Crystal record: Rb4K2Fe2O5 (C2/m)

The starting structure is Materials Project mp-1211726.

Method
VASP relaxed the atoms and the lattice in PBE+U, with PBE PAW potentials (O, K_sv, Fe_pv, Rb_sv), a 520 eV cutoff, Gaussian smearing of 0.05 eV, U = 5.3 eV on Fe d and 4×4×3 k-points along the computed cell's own vectors. r2SCAN was run once at that geometry, with no U, from the same starting spins. The spins are collinear and spin–orbit coupling is left out, so no moment has an orbital part. An atom's moment is the part within a sphere round it, so the atoms' moments needn't add up to the cell's. In a test, such moments on V to Ni lay typically 0.2 to 0.4 μB from measured ordered moments. In a test, a search of spin orders like the one below ended with antiparallel spins for three in four known antiferromagnets, and with parallel ones for seven in eight ferromagnets.

Computing times, on virtual CPUs of a shared Intel Xeon server
Method | k-points | Work | Runs | Total CPU time
PBE+U (VASP) | 4×4×3 | 1 cell of 13 atoms, relaxed | 7 | 3.4 h
r2SCAN (VASP) | 4×4×3 | 1 cell of 13 atoms, fixed geometry | 1 | 36 min
A total includes any relaxation, mostly from another method's geometry, and further runs for band edges, spin states, other properties or references, whose cells and meshes can differ.

The PBE+U formation energy is against the pure elements, each relaxed by the same method but with no U on Fe. It includes the fitted corrections of Wang et al. (2021) that the Materials Project uses: −0.687 eV for each O and −2.256 eV for each Fe. In a test on known compounds, such values lay typically 0.05 eV per atom from measured enthalpies, and over 0.18 in one case of ten. It doesn't show whether the crystal is stable against other compounds.

Results
Property | Method and value
Net spin moment of the 13-atom cell | PBE+U gives 0.00 μB, r2SCAN gives 0.00 μB
Formation energy | PBE+U gives −1.471 eV/atom
Volume | PBE+U gives 22.54 Å³ per atom

In PBE+U the state given has antiparallel spins that cancel, and a gap at the computed k-points. Its spins started with sizes of 5 μB on Fe. The crystal was first relaxed from a start with parallel spins, and two other patterns of signs were then tried at that geometry. The lower lay 37 meV per atom of Fe below the first state, so it was relaxed in its turn and is the one given. The first had parallel spins, with a net moment of 8.00 μB for this cell. An order that wasn't tried may lie lower. The relaxation kept the symmetry of the atoms and their starting spins. Any distortions of under 0.02 Å were then averaged out.

Structure
The crystal is monoclinic (C2/m). Its 13-atom cell in JSON:
{"lattice_angstrom": [[3.496, -6.0138, -0.0039], [3.496, 6.0138, -0.0039], [-0.0197, 0.0, 6.9697]], "species": ["O", "O", "O", "O", "O", "K", "K", "Fe", "Fe", "Rb", "Rb", "Rb", "Rb"], "fractional": [[0.0, 0.0, 0.5], [0.5678, 0.8421, 0.2131], [0.4322, 0.1579, 0.7869], [0.1579, 0.4322, 0.7869], [0.8421, 0.5678, 0.2131], [0.7763, 0.2237, 0.0], [0.2237, 0.7763, 0.0], [0.8023, 0.8023, 0.3052], [0.1977, 0.1977, 0.6948], [0.7589, 0.2411, 0.5], [0.2411, 0.7589, 0.5], [0.3347, 0.3347, 0.1838], [0.6653, 0.6653, 0.8162]]}

Spin moments in μB, in the same order of atoms:
PBE+U: 0.00 0.08 −0.08 −0.08 0.08 0.00 0.00 3.65 −3.65 0.00 0.00 0.00 0.00
r2SCAN: 0.00 0.16 −0.16 −0.16 0.16 0.00 0.00 3.48 −3.48 0.00 0.00 0.00 0.00